Relaxed structures: CrCo

Films of CrCo with (001) faces were cut to different thicknesses. Each has the bulk's composition, and bare surfaces. Indices refer to the conventional cell of the ordered crystal (Pmma). On the hexagonal axes of the simpler crystal in which Cr and Co aren't told apart, (001) is of the type {10-10}. The in-plane lattice was held at the bulk's, and all atoms relaxed.

CrCo (Pmma), relaxed in r2SCAN (VASP):
{"group": "Pmma", "cell": {"a": 3.972, "b": 2.451, "c": 4.316}, "sites": [["Co", "2f", 0.25, 0.5, 0.3289], ["Cr", "2e", 0.25, 0, 0.8288]]}

CrCo (Pmma), relaxed in PBEsol (VASP):
{"group": "Pmma", "cell": {"a": 3.958, "b": 2.449, "c": 4.3}, "sites": [["Co", "2f", 0.25, 0.5, 0.3285], ["Cr", "2e", 0.25, 0, 0.8282]]}

The (001) surface of CrCo (Pmma), 4.3 Å film, relaxed in r2SCAN (VASP):
4
Lattice="3.9716 0 0 0 2.4506 0 0 0 15.8229" pbc="T T F"
Cr 2.979 0 6.669
Co 0.993 1.225 7.153
Co 2.979 1.225 8.67
Cr 0.993 0 9.154

The (001) surface of CrCo (Pmma), 4.3 Å film, relaxed in PBEsol (VASP):
4
Lattice="3.9576 0 0 0 2.449 0 0 0 15.8229" pbc="T T F"
Cr 2.968 0 6.663
Co 0.989 1.225 7.158
Co 2.968 1.225 8.665
Cr 0.989 0 9.16

The (001) surface of CrCo (Pmma), 8.6 Å film, relaxed in r2SCAN (VASP):
8
Lattice="3.9716 0 0 0 2.4506 0 0 0 20.1249" pbc="T T F"
Cr 2.979 0 6.621
Co 0.993 1.225 7.165
Co 2.979 1.225 8.622
Cr 0.993 0 9.292
Cr 2.979 0 10.833
Co 0.993 1.225 11.503
Co 2.979 1.225 12.96
Cr 0.993 0 13.504

The (001) surface of CrCo (Pmma), 8.6 Å film, relaxed in PBEsol (VASP):
8
Lattice="3.9576 0 0 0 2.449 0 0 0 20.1249" pbc="T T F"
Cr 2.968 0 6.628
Co 0.989 1.225 7.181
Co 2.968 1.225 8.638
Cr 0.989 0 9.292
Cr 2.968 0 10.833
Co 0.989 1.225 11.487
Co 2.968 1.225 12.943
Cr 0.989 0 13.497

The (001) surface of CrCo (Pmma), 12.9 Å film, relaxed in r2SCAN (VASP):
12
Lattice="3.9716 0 0 0 2.4506 0 0 0 24.4269" pbc="T T F"
Cr 2.979 0 6.606
Co 0.993 1.225 7.145
Co 2.979 1.225 8.603
Cr 0.993 0 9.302
Cr 2.979 0 10.814
Co 0.993 1.225 11.469
Co 2.979 1.225 12.958
Cr 0.993 0 13.613
Cr 2.979 0 15.125
Co 0.993 1.225 15.823
Co 2.979 1.225 17.282
Cr 0.993 0 17.821

The (001) surface of CrCo (Pmma), 12.9 Å film, relaxed in PBEsol (VASP):
12
Lattice="3.9576 0 0 0 2.449 0 0 0 24.4269" pbc="T T F"
Cr 2.968 0 6.619
Co 0.989 1.225 7.171
Co 2.968 1.225 8.626
Cr 0.989 0 9.311
Cr 2.968 0 10.821
Co 0.989 1.225 11.47
Co 2.968 1.225 12.957
Cr 0.989 0 13.606
Cr 2.968 0 15.116
Co 0.989 1.225 15.801
Co 2.968 1.225 17.256
Cr 0.989 0 17.808

The (001) surface of CrCo (Pmma), 17.2 Å film, relaxed in r2SCAN (VASP):
16
Lattice="3.9716 0 0 0 2.4506 0 0 0 28.7289" pbc="T T F"
Cr 2.979 0 6.603
Co 0.993 1.225 7.14
Co 2.979 1.225 8.599
Cr 0.993 0 9.295
Cr 2.979 0 10.807
Co 0.993 1.225 11.46
Co 2.979 1.225 12.939
Cr 0.993 0 13.625
Cr 2.979 0 15.104
Co 0.993 1.225 15.79
Co 2.979 1.225 17.269
Cr 0.993 0 17.922
Cr 2.979 0 19.434
Co 0.993 1.225 20.13
Co 2.979 1.225 21.589
Cr 0.993 0 22.126

The (001) surface of CrCo (Pmma), 17.2 Å film, relaxed in PBEsol (VASP):
16
Lattice="3.9576 0 0 0 2.449 0 0 0 28.7289" pbc="T T F"
Cr 2.968 0 6.625
Co 0.989 1.225 7.175
Co 2.968 1.225 8.63
Cr 0.989 0 9.313
Cr 2.968 0 10.823
Co 0.989 1.225 11.471
Co 2.968 1.225 12.947
Cr 0.989 0 13.626
Cr 2.968 0 15.103
Co 0.989 1.225 15.782
Co 2.968 1.225 17.258
Cr 0.989 0 17.905
Cr 2.968 0 19.416
Co 0.989 1.225 20.099
Co 2.968 1.225 21.554
Cr 0.989 0 22.104
